Relaxed structures: Mg3NBi

In Mg3NBi, every Bi atom was replaced by P, As or Sb. Each began in the structure of Mg3NBi, and the atoms and the lattice relaxed within its symmetry.

Mg3NBi (Pm-3m), relaxed in r2SCAN (our DFT code):
{"group": "Pm-3m", "cell": {"a": 4.396}, "sites": [["Bi", "1a", 0, 0, 0], ["Mg", "3c", 0, 0.5, 0.5], ["N", "1b", 0.5, 0.5, 0.5]]}

Mg3NBi (Pm-3m), relaxed in TM (VASP):
{"group": "Pm-3m", "cell": {"a": 4.379}, "sites": [["Bi", "1a", 0, 0, 0], ["Mg", "3c", 0, 0.5, 0.5], ["N", "1b", 0.5, 0.5, 0.5]]}

Mg3NBi (Pm-3m), relaxed in r2SCAN+SOC (our DFT code):
{"group": "Pm-3m", "cell": {"a": 4.394}, "sites": [["Bi", "1a", 0, 0, 0], ["Mg", "3c", 0, 0.5, 0.5], ["N", "1b", 0.5, 0.5, 0.5]]}

Mg3NBi (Pm-3m), relaxed in LDA (CP2K):
{"group": "Pm-3m", "cell": {"a": 4.388}, "sites": [["Bi", "1a", 0, 0, 0], ["Mg", "3c", 0, 0.5, 0.5], ["N", "1b", 0.5, 0.5, 0.5]]}

Mg3NP (Pm-3m), unstable to distortion according to a learned potential, relaxed in r2SCAN (our DFT code):
{"group": "Pm-3m", "cell": {"a": 4.152}, "sites": [["Mg", "3c", 0, 0.5, 0.5], ["N", "1b", 0.5, 0.5, 0.5], ["P", "1a", 0, 0, 0]]}

Mg3NP (Pm-3m), unstable to distortion according to a learned potential, relaxed in PBEsol (our DFT code):
{"group": "Pm-3m", "cell": {"a": 4.152}, "sites": [["Mg", "3c", 0, 0.5, 0.5], ["N", "1b", 0.5, 0.5, 0.5], ["P", "1a", 0, 0, 0]]}

Mg3NP (Pm-3m), unstable to distortion according to a learned potential, relaxed in TM (VASP):
{"group": "Pm-3m", "cell": {"a": 4.139}, "sites": [["Mg", "3c", 0, 0.5, 0.5], ["N", "1b", 0.5, 0.5, 0.5], ["P", "1a", 0, 0, 0]]}

Mg3NP (Pm-3m), unstable to distortion according to a learned potential, relaxed in r2SCAN+SOC (our DFT code):
{"group": "Pm-3m", "cell": {"a": 4.152}, "sites": [["Mg", "3c", 0, 0.5, 0.5], ["N", "1b", 0.5, 0.5, 0.5], ["P", "1a", 0, 0, 0]]}

Mg3NP (Pm-3m), unstable to distortion according to a learned potential, relaxed in LDA (CP2K):
{"group": "Pm-3m", "cell": {"a": 4.148}, "sites": [["Mg", "3c", 0, 0.5, 0.5], ["N", "1b", 0.5, 0.5, 0.5], ["P", "1a", 0, 0, 0]]}

Mg3NAs (Pm-3m), relaxed in r2SCAN (our DFT code):
{"group": "Pm-3m", "cell": {"a": 4.204}, "sites": [["As", "1a", 0, 0, 0], ["Mg", "3c", 0, 0.5, 0.5], ["N", "1b", 0.5, 0.5, 0.5]]}

Mg3NAs (Pm-3m), relaxed in TM (VASP):
{"group": "Pm-3m", "cell": {"a": 4.191}, "sites": [["As", "1a", 0, 0, 0], ["Mg", "3c", 0, 0.5, 0.5], ["N", "1b", 0.5, 0.5, 0.5]]}

Mg3NAs (Pm-3m), relaxed in r2SCAN+SOC (our DFT code):
{"group": "Pm-3m", "cell": {"a": 4.204}, "sites": [["As", "1a", 0, 0, 0], ["Mg", "3c", 0, 0.5, 0.5], ["N", "1b", 0.5, 0.5, 0.5]]}

Mg3NAs (Pm-3m), relaxed in LDA (CP2K):
{"group": "Pm-3m", "cell": {"a": 4.184}, "sites": [["As", "1a", 0, 0, 0], ["Mg", "3c", 0, 0.5, 0.5], ["N", "1b", 0.5, 0.5, 0.5]]}

Mg3NSb (Pm-3m), relaxed in TM (VASP):
{"group": "Pm-3m", "cell": {"a": 4.325}, "sites": [["Mg", "3c", 0, 0.5, 0.5], ["N", "1b", 0.5, 0.5, 0.5], ["Sb", "1a", 0, 0, 0]]}

Mg3NSb (Pm-3m), relaxed in r2SCAN+SOC (our DFT code):
{"group": "Pm-3m", "cell": {"a": 4.344}, "sites": [["Mg", "3c", 0, 0.5, 0.5], ["N", "1b", 0.5, 0.5, 0.5], ["Sb", "1a", 0, 0, 0]]}

Mg3NSb (Pm-3m), relaxed in LDA (CP2K):
{"group": "Pm-3m", "cell": {"a": 4.334}, "sites": [["Mg", "3c", 0, 0.5, 0.5], ["N", "1b", 0.5, 0.5, 0.5], ["Sb", "1a", 0, 0, 0]]}

Mg3NSb (Pm-3m), held on the lattice of Mg3NBi, relaxed in r2SCAN (our DFT code):
{"group": "Pm-3m", "cell": {"a": 4.396}, "sites": [["Mg", "3c", 0, 0.5, 0.5], ["N", "1b", 0.5, 0.5, 0.5], ["Sb", "1a", 0, 0, 0]]}

Mg3NSb (Pm-3m), held on the lattice of Mg3NBi, relaxed in PBEsol (our DFT code):
{"group": "Pm-3m", "cell": {"a": 4.395}, "sites": [["Mg", "3c", 0, 0.5, 0.5], ["N", "1b", 0.5, 0.5, 0.5], ["Sb", "1a", 0, 0, 0]]}

Mg3NSb (Pm-3m), held on the lattice of Mg3NBi, relaxed in TM (VASP):
{"group": "Pm-3m", "cell": {"a": 4.379}, "sites": [["Mg", "3c", 0, 0.5, 0.5], ["N", "1b", 0.5, 0.5, 0.5], ["Sb", "1a", 0, 0, 0]]}

Mg3NSb (Pm-3m), held on the lattice of Mg3NBi, relaxed in r2SCAN+SOC (our DFT code):
{"group": "Pm-3m", "cell": {"a": 4.394}, "sites": [["Mg", "3c", 0, 0.5, 0.5], ["N", "1b", 0.5, 0.5, 0.5], ["Sb", "1a", 0, 0, 0]]}

Mg3NSb (Pm-3m), held on the lattice of Mg3NBi, relaxed in LDA (CP2K):
{"group": "Pm-3m", "cell": {"a": 4.388}, "sites": [["Mg", "3c", 0, 0.5, 0.5], ["N", "1b", 0.5, 0.5, 0.5], ["Sb", "1a", 0, 0, 0]]}
